Crystal record: HfZr2Si3O12 (P2)

HfZr2Si3O12 was built from SnSiO4 (P2; itself made from SiO2 by substitution) by replacing Sn by Hf, then replacing 66.7% of the Hf by Zr in an ordered pattern.

PBEsol: plane-wave DFT (our DFT code), gave the structure
HSE06@PBE: hybrid DFT (GPAW), at the PBEsol geometry
SevenNet-0: machine-learned potential, relaxed for itself

Computing times, on virtual CPUs of a shared Intel Xeon (Granite Rapids) server
Method | k-points | One run
PBEsol (our DFT code) | 4×4×2 | 2 min on 1 CPU
r2SCAN (our DFT code) | 4×4×2 | 56 s on 1 CPU
HSE06@PBE (GPAW) | 2×2×1 | not given
SevenNet-0 | n/a | under 1 s on 1 CPU
One run is the wall time to compute the 18-atom cell from scratch, at fixed geometry with those k-points, plus any analysis of its bands, orbitals and charges, which differs between methods.

The crystal is monoclinic (P2). Its primitive cell in extended XYZ format, in Å:
18
Lattice="-0.965 5.7876 0 0 0 5.5959 8.7216 -0.1829 0" pbc="T T T"
O 5.86 0.084 4.492
O 3.75 4.054 1.082
O 6.674 2.328 5.58
O 6.585 4.915 1.765
O 5.902 2.326 3.068
O 8.151 1.021 3.636
O 1.172 0.69 1.765
O -0.394 4.583 3.636
O 1.854 3.278 3.068
O 1.897 5.52 4.492
O 1.083 3.277 5.58
O 4.007 1.55 1.082
Si 6.693 1.464 4.196
Si 0 0 2.669
Si 1.064 4.141 4.196
Zr 5.617 3.221 1.384
Zr 2.14 2.384 1.384
Hf 4.361 -0.091 0.084

Hf has 4 O at 1.92 to 1.95 Å; Zr has 5 O at 1.93 to 2.34 Å; Si has 4 O at 1.62 to 1.65 Å.

Property | Method and value
Band gap (eV) | PBEsol gives 4.79, HSE06@PBE gives 6.55
Formation energy (eV/atom) | PBEsol gives −3.020, SevenNet-0 gives −3.009
Volume per atom (Å³) | PBEsol gives 15.64, SevenNet-0 gives 16.47
Bulk modulus (GPa) | SevenNet-0 gives 48
Harmonic-mean hole mass (m_e) | PBEsol gives 2.42

In PBEsol the gap is direct; the valence edge is mainly O p.

At 0 K, SevenNet-0 finds no imaginary vibration in a supercell of 72 atoms.